Relaxed structures: MoRu6Co3

Biaxial strain was applied to MoRu6Co3 in the (10-10) plane. Positive strain is tensile. The atoms and the rest of the lattice relaxed, so that the only stress is the imposed one.

MoRu6Co3 (P3m1), spin-polarized, relaxed in r2SCAN:
{"group": "P3m1", "cell": {"a": 2.685, "c": 20.92}, "sites": [["Co", "1b", "1/3", "2/3", 0.2464], ["Co", "1b", "1/3", "2/3", 0.8495], ["Co", "1c", "2/3", "1/3", 0.1578], ["Mo", "1b", "1/3", "2/3", 0.0528], ["Ru", "1b", "1/3", "2/3", 0.4459], ["Ru", "1b", "1/3", "2/3", 0.6512], ["Ru", "1c", "2/3", "1/3", 0.3455], ["Ru", "1c", "2/3", "1/3", 0.5486], ["Ru", "1c", "2/3", "1/3", 0.7523], ["Ru", "1c", "2/3", "1/3", 0.95]]}

MoRu6Co3 (P3m1), +1% biaxial strain in the (10-10) plane, spin-polarized, relaxed in r2SCAN:
{"group": "Cm", "cell": {"a": 4.615, "b": 2.712, "c": 21.129, "beta": 90.05}, "sites": [["Co", "2a", 0.1689, 0.5, 0.2469], ["Co", "2a", 0.1699, 0.5, 0.8489], ["Co", "2a", 0.3259, 0, 0.1583], ["Mo", "2a", 0.171, 0.5, 0.0521], ["Ru", "2a", 0.166, 0.5, 0.4463], ["Ru", "2a", 0.1672, 0.5, 0.651], ["Ru", "2a", 0.3311, 0, 0.3464], ["Ru", "2a", 0.3321, 0, 0.5486], ["Ru", "2a", 0.3329, 0, 0.7516], ["Ru", "2a", 0.335, 0, 0.9498]]}

MoRu6Co3 (P3m1), +1% biaxial strain in the (10-10) plane, spin-polarized, relaxed in PBEsol:
{"group": "Cm", "cell": {"a": 4.585, "b": 2.693, "c": 20.903, "beta": 90.01}, "sites": [["Co", "2a", 0.1697, 0.5, 0.8444], ["Co", "2a", 0.3321, 0, 0.1494], ["Co", "2a", 0.3328, 0, 0.7533], ["Mo", "2a", 0.3317, 0, 0.9456], ["Ru", "2a", 0.167, 0.5, 0.4513], ["Ru", "2a", 0.1672, 0.5, 0.2464], ["Ru", "2a", 0.1673, 0.5, 0.0509], ["Ru", "2a", 0.1678, 0.5, 0.6561], ["Ru", "2a", 0.332, 0, 0.348], ["Ru", "2a", 0.3324, 0, 0.5546]]}

MoRu6Co3 (P3m1), +2% biaxial strain in the (10-10) plane, spin-polarized, relaxed in r2SCAN:
{"group": "Cm", "cell": {"a": 4.582, "b": 2.739, "c": 21.338, "beta": 90.24}, "sites": [["Co", "2a", 0.1686, 0.5, 0.2474], ["Co", "2a", 0.1757, 0.5, 0.8483], ["Co", "2a", 0.3102, 0, 0.1587], ["Mo", "2a", 0.181, 0.5, 0.0514], ["Ru", "2a", 0.1638, 0.5, 0.4468], ["Ru", "2a", 0.1685, 0.5, 0.6508], ["Ru", "2a", 0.326, 0, 0.3473], ["Ru", "2a", 0.3305, 0, 0.5487], ["Ru", "2a", 0.3342, 0, 0.7511], ["Ru", "2a", 0.3416, 0, 0.9496]]}

MoRu6Co3 (P3m1), +2% biaxial strain in the (10-10) plane, spin-polarized, relaxed in PBEsol:
{"group": "Cm", "cell": {"a": 4.554, "b": 2.719, "c": 21.11, "beta": 90.03}, "sites": [["Co", "2a", 0.1678, 0.5, 0.2472], ["Co", "2a", 0.1692, 0.5, 0.8501], ["Co", "2a", 0.327, 0, 0.1558], ["Mo", "2a", 0.1702, 0.5, 0.0539], ["Ru", "2a", 0.1683, 0.5, 0.4458], ["Ru", "2a", 0.1691, 0.5, 0.6518], ["Ru", "2a", 0.3309, 0, 0.3447], ["Ru", "2a", 0.3324, 0, 0.753], ["Ru", "2a", 0.3325, 0, 0.949], ["Ru", "2a", 0.3326, 0, 0.5488]]}

MoRu6Co3 (P3m1), +3% biaxial strain in the (10-10) plane, spin-polarized, relaxed in r2SCAN:
{"group": "Cm", "cell": {"a": 4.544, "b": 2.766, "c": 21.549, "beta": 91.32}, "sites": [["Co", "2a", 0.2769, 0, 0.2504], ["Co", "2a", 0.3145, 0.5, 0.1569], ["Co", "2a", 0.3293, 0, 0.8476], ["Mo", "2a", 0.3523, 0, 0.0497], ["Ru", "2a", 0.1255, 0.5, 0.3484], ["Ru", "2a", 0.1431, 0.5, 0.5495], ["Ru", "2a", 0.1646, 0.5, 0.7504], ["Ru", "2a", 0.1819, 0.5, 0.9485], ["Ru", "2a", 0.296, 0, 0.4478], ["Ru", "2a", 0.3159, 0, 0.6507]]}

MoRu6Co3 (P3m1), +3% biaxial strain in the (10-10) plane, spin-polarized, relaxed in PBEsol:
{"group": "Cm", "cell": {"a": 4.525, "b": 2.746, "c": 21.317, "beta": 90.05}, "sites": [["Co", "2a", 0.1761, 0.5, 0.8438], ["Co", "2a", 0.3293, 0, 0.1503], ["Co", "2a", 0.3317, 0, 0.7524], ["Mo", "2a", 0.3276, 0, 0.9467], ["Ru", "2a", 0.1674, 0.5, 0.0512], ["Ru", "2a", 0.168, 0.5, 0.4511], ["Ru", "2a", 0.1681, 0.5, 0.2476], ["Ru", "2a", 0.1704, 0.5, 0.6546], ["Ru", "2a", 0.33, 0, 0.3485], ["Ru", "2a", 0.3314, 0, 0.5538]]}

MoRu6Co3 (P3m1), +3% biaxial strain in the (10-10) plane, other dimensions held, spin-polarized, relaxed in r2SCAN:
{"group": "Cm", "cell": {"a": 4.651, "b": 2.766, "c": 21.547, "beta": 90.0}, "sites": [["Co", "2a", 0.1695, 0.5, 0.248], ["Co", "2a", 0.1714, 0.5, 0.847], ["Co", "2a", 0.3176, 0, 0.1594], ["Mo", "2a", 0.1766, 0.5, 0.0503], ["Ru", "2a", 0.1652, 0.5, 0.4474], ["Ru", "2a", 0.1674, 0.5, 0.6503], ["Ru", "2a", 0.3291, 0, 0.3489], ["Ru", "2a", 0.3315, 0, 0.5487], ["Ru", "2a", 0.3324, 0, 0.7499], ["Ru", "2a", 0.3392, 0, 0.95]]}

MoRu6Co3 (P3m1), +3% biaxial strain in the (10-10) plane, other dimensions held, spin-polarized, relaxed in PBEsol:
{"group": "Cm", "cell": {"a": 4.617, "b": 2.746, "c": 21.317, "beta": 90.0}, "sites": [["Co", "2a", 0.1727, 0.5, 0.8437], ["Co", "2a", 0.3309, 0, 0.1506], ["Co", "2a", 0.3324, 0, 0.7521], ["Mo", "2a", 0.3298, 0, 0.9473], ["Ru", "2a", 0.1665, 0.5, 0.0508], ["Ru", "2a", 0.1675, 0.5, 0.4511], ["Ru", "2a", 0.1676, 0.5, 0.248], ["Ru", "2a", 0.1687, 0.5, 0.6541], ["Ru", "2a", 0.3317, 0, 0.3486], ["Ru", "2a", 0.3323, 0, 0.5537]]}
